Relaxed structures: BaTiO3

Films of BaTiO3 with (001) faces were cut to different thicknesses. Each has the bulk's composition, and bare surfaces. Indices refer to the conventional cell of the ordered crystal (P21/m). The in-plane lattice was held at the bulk's, and all atoms relaxed.

BaTiO3 (P21/m), relaxed in HSE06:
{"group": "P2_1/m", "cell": {"a": 5.684, "b": 5.339, "c": 6.71, "beta": 109.0}, "sites": [["Ba", "2e", 0.0522, 0.75, 0.2496], ["O", "2e", 0.1966, 0.75, 0.6585], ["O", "4f", 0.313, 0.0019, 0.0589], ["Ti", "2e", 0.4232, 0.75, 0.9071]]}

BaTiO3 (P21/m), relaxed in PBEsol:
{"group": "P2_1/m", "cell": {"a": 5.624, "b": 5.307, "c": 6.655, "beta": 108.74}, "sites": [["Ba", "2e", 0.0469, 0.75, 0.25], ["O", "2e", 0.1833, 0.75, 0.6587], ["O", "4f", 0.3122, 0.0025, 0.063], ["Ti", "2e", 0.4195, 0.75, 0.9072]]}

BaTiO3 (P21/m), relaxed in r2SCAN:
{"group": "P2_1/m", "cell": {"a": 5.665, "b": 5.338, "c": 6.727, "beta": 109.06}, "sites": [["Ba", "2e", 0.0495, 0.75, 0.252], ["O", "2e", 0.183, 0.75, 0.6616], ["O", "4f", 0.315, 0.0022, 0.0636], ["Ti", "2e", 0.4199, 0.75, 0.9081]]}

The (001) surface of BaTiO3 (P21/m), 6.3 Å film, relaxed in HSE06:
10
Lattice="5.6845 0 0 0 5.339 0 0 0 17.3023" pbc="T T F"
O 5.21 4.004 6.583
Ba 3.835 1.335 7.154
Ti 0.399 4.004 8.058
O 1.878 2.685 8.234
O 1.878 5.324 8.234
O 5.172 0.015 9.068
O 5.172 2.654 9.068
Ti 0.966 1.335 9.245
Ba 3.215 4.004 10.149
O 1.84 1.335 10.72

The (001) surface of BaTiO3 (P21/m), 6.3 Å film, relaxed in PBEsol:
10
Lattice="5.6235 0 0 0 5.3073 0 0 0 17.3023" pbc="T T F"
O 5.094 3.98 6.592
Ba 3.809 1.327 7.159
Ti 0.379 3.98 8.061
O 1.872 2.672 8.221
O 1.872 5.289 8.221
O 5.102 0.019 9.081
O 5.102 2.635 9.081
Ti 0.972 1.327 9.241
Ba 3.165 3.98 10.143
O 1.88 1.327 10.71

The (001) surface of BaTiO3 (P21/m), 6.3 Å film, relaxed in r2SCAN:
10
Lattice="5.6646 0 0 0 5.3382 0 0 0 17.3023" pbc="T T F"
O 5.146 4.004 6.587
Ba 3.834 1.335 7.132
Ti 0.387 4.004 8.061
O 1.873 2.685 8.216
O 1.873 5.322 8.216
O 5.152 0.016 9.087
O 5.152 2.653 9.087
Ti 0.973 1.335 9.241
Ba 3.191 4.004 10.17
O 1.879 1.335 10.715

The (001) surface of BaTiO3 (P21/m), 12.6 Å film, relaxed in HSE06:
20
Lattice="5.6845 0 0 0 5.339 0 0 0 23.6038" pbc="T T F"
O 5.266 4.004 6.554
Ba 3.835 1.335 7.14
Ti 0.43 4.004 8.04
O 1.888 0 8.236
O 1.888 2.67 8.236
O 5.187 0.025 9.033
O 5.187 2.644 9.033
Ti 0.953 1.335 9.221
Ba 3.273 4.004 10.223
O 1.731 1.335 10.786
O 3.159 4.004 12.817
Ba 1.617 1.335 13.38
Ti 3.937 4.004 14.383
O 5.387 2.695 14.571
O 5.387 5.314 14.571
O 3.002 0 15.368
O 3.002 2.669 15.368
Ti 4.459 1.335 15.563
Ba 1.055 4.004 16.464
O 5.308 1.335 17.049

The (001) surface of BaTiO3 (P21/m), 12.6 Å film, relaxed in PBEsol:
20
Lattice="5.6235 0 0 0 5.3073 0 0 0 23.6038" pbc="T T F"
O 5.12 3.98 6.586
Ba 3.79 1.327 7.164
Ti 0.385 3.98 8.065
O 1.859 2.658 8.239
O 1.859 5.303 8.239
O 5.096 0.028 9.07
O 5.096 2.625 9.07
Ti 0.94 1.327 9.239
Ba 3.196 3.98 10.233
O 1.763 1.327 10.795
O 3.075 3.98 12.809
Ba 1.641 1.327 13.37
Ti 3.898 3.98 14.365
O 5.365 2.682 14.534
O 5.365 5.279 14.534
O 2.979 0.004 15.364
O 2.979 2.649 15.364
Ti 4.452 1.327 15.538
Ba 1.048 3.98 16.439
O 5.341 1.327 17.017

The (001) surface of BaTiO3 (P21/m), 12.6 Å film, relaxed in r2SCAN:
20
Lattice="5.6646 0 0 0 5.3382 0 0 0 23.6038" pbc="T T F"
O 5.182 4.004 6.554
Ba 3.827 1.335 7.109
Ti 0.405 4.004 8.036
O 1.873 2.672 8.204
O 1.873 5.336 8.204
O 5.158 0.026 9.047
O 5.158 2.643 9.047
Ti 0.954 1.335 9.21
Ba 3.233 4.004 10.231
O 1.78 1.335 10.768
O 3.093 4.004 12.836
Ba 1.64 1.335 13.373
Ti 3.919 4.004 14.394
O 5.38 2.695 14.557
O 5.38 5.312 14.557
O 3 0.003 15.4
O 3 2.667 15.4
Ti 4.467 1.335 15.568
Ba 1.045 4.004 16.495
O 5.355 1.335 17.05

The (001) surface of BaTiO3 (P21/m), 18.9 Å film, relaxed in HSE06:
30
Lattice="5.6845 0 0 0 5.339 0 0 0 29.9053" pbc="T T F"
O 5.25 4.004 6.533
Ba 3.816 1.335 7.12
Ti 0.413 4.004 8.02
O 1.87 0 8.218
O 1.87 2.67 8.218
O 5.169 0.026 9.011
O 5.169 2.644 9.011
Ti 0.934 1.335 9.203
Ba 3.26 4.004 10.201
O 1.709 1.335 10.77
O 3.212 4.004 12.793
Ba 1.615 1.335 13.368
Ti 3.97 4.004 14.366
O 5.397 2.68 14.573
O 5.397 5.328 14.573
O 3.018 0.011 15.332
O 3.018 2.659 15.332
Ti 4.445 1.335 15.54
Ba 1.115 4.004 16.537
O 5.202 1.335 17.112
O 1.021 4.004 19.135
Ba 5.154 1.335 19.704
Ti 1.796 4.004 20.703
O 3.246 2.695 20.894
O 3.246 5.313 20.894
O 0.86 0 21.688
O 0.86 2.669 21.688
Ti 2.317 1.335 21.886
Ba 4.599 4.004 22.786
O 3.165 1.335 23.372

The (001) surface of BaTiO3 (P21/m), 18.9 Å film, relaxed in PBEsol:
30
Lattice="5.6235 0 0 0 5.3073 0 0 0 29.9053" pbc="T T F"
O 5.118 3.98 6.586
Ba 3.784 1.327 7.165
Ti 0.382 3.98 8.065
O 1.855 2.658 8.241
O 1.855 5.303 8.241
O 5.091 0.028 9.069
O 5.091 2.625 9.069
Ti 0.934 1.327 9.24
Ba 3.193 3.98 10.233
O 1.752 1.327 10.799
O 3.101 3.98 12.807
Ba 1.623 1.327 13.377
Ti 3.906 3.98 14.369
O 5.352 2.667 14.552
O 5.352 5.294 14.552
O 2.972 0.014 15.353
O 2.972 2.64 15.353
Ti 4.419 1.327 15.536
Ba 1.078 3.98 16.529
O 5.224 1.327 17.099
O 0.949 3.98 19.107
Ba 5.131 1.327 19.672
Ti 1.767 3.98 20.665
O 3.234 2.682 20.837
O 3.234 5.279 20.837
O 0.846 0.004 21.664
O 0.846 2.649 21.664
Ti 2.319 1.327 21.84
Ba 4.54 3.98 22.741
O 3.206 1.327 23.32

The (001) surface of BaTiO3 (P21/m), 18.9 Å film, relaxed in r2SCAN:
30
Lattice="5.6646 0 0 0 5.3382 0 0 0 29.9053" pbc="T T F"
O 5.175 4.004 6.524
Ba 3.818 1.335 7.079
Ti 0.397 4.004 8.006
O 1.864 2.671 8.176
O 1.864 5.336 8.176
O 5.149 0.026 9.017
O 5.149 2.643 9.017
Ti 0.945 1.335 9.182
Ba 3.227 4.004 10.201
O 1.768 1.335 10.741
O 3.127 4.004 12.806
Ba 1.633 1.335 13.35
Ti 3.938 4.004 14.369
O 5.379 2.681 14.545
O 5.379 5.326 14.545
O 3.007 0.012 15.36
O 3.007 2.657 15.36
Ti 4.447 1.335 15.536
Ba 1.088 4.004 16.555
O 5.258 1.335 17.099
O 0.953 4.004 19.164
Ba 5.158 1.335 19.704
Ti 1.776 4.004 20.723
O 3.236 2.695 20.888
O 3.236 5.312 20.888
O 0.857 0.002 21.729
O 0.857 2.667 21.729
Ti 2.323 1.335 21.899
Ba 4.567 4.004 22.826
O 3.211 1.335 23.381
